Nb3TaCo12 (P4/mmm)

This crystal was modelled from Nb3MoCo12 (P4/mmm; itself made from NbCo3 by substitution) by replacing Mo by Ta.

Method
The geometry is from PBE (VASP, 450 eV cutoff) under symmetry constraints. Values from the machine-learned potential PET-OMat-S follow a separate relaxation.

Computing times, on virtual CPUs of a shared server
Method | k-points | One run
PBE (VASP) | 5×5×9 | 65 s on 16 CPUs
PET-OMat-S | n/a | under 1 s on 1 CPU
One run is the wall time to compute the 16-atom cell from scratch, at fixed geometry with those k-points, plus any analysis of its bands, orbitals and charges, which differs between methods.

The density of states is a broadened average over interpolated bands, and can be 20% or more from the value at the Fermi level itself. The properties listed below are for a state with no moment on Co.

Structure
data_Nb3TaCo12
_symmetry_space_group_name_H-M 'P4/mmm'
_symmetry_Int_Tables_number 123
_cell_length_a 7.263
_cell_length_b 7.263
_cell_length_c 3.629
_cell_angle_alpha 90
_cell_angle_beta 90
_cell_angle_gamma 90
loop_
_atom_site_label
_atom_site_fract_x
_atom_site_fract_y
_atom_site_fract_z
Co1 0.25 0.5 0.5
Co2 0 0.2504 0.5
Co3 0.2502 0.2502 0
Nb1 0 0.5 0
Nb2 0.5 0.5 0
Ta1 0 0 0

Properties
Property | Method and value
Formation energy (eV/atom) | PBE gives −0.192, PET-OMat-S gives −0.174
Volume per atom (Å³) | PBE gives 11.96, PET-OMat-S gives 12.08
Bulk modulus (GPa) | PET-OMat-S gives 206
Density of states within 0.4 eV of E_F (states/eV per atom) | PBE gives 1.09

It has no band gap in PBE, and the states at the Fermi level are mainly Co d.

Stability
At 0 K, PET-OMat-S finds no imaginary vibration in a supercell of 32 atoms.